Relaxed structures: InGaO3

In InGaO3, every Ga atom was replaced by Al or Sc. Each began in the structure of InGaO3, and the atoms and the lattice relaxed within its symmetry.

InScO3 (R32), held on the lattice of InGaO3, relaxed in PBE (VASP):
{"group": "R32", "cell": {"a": 5.345, "c": 14.124}, "sites": [["In", "6c", 0, 0, 0.108], ["O", "9d", 0, 0.3074, 0], ["O", "9e", 0, 0.7126, 0.5], ["Sc", "6c", 0, 0, 0.3926]]}
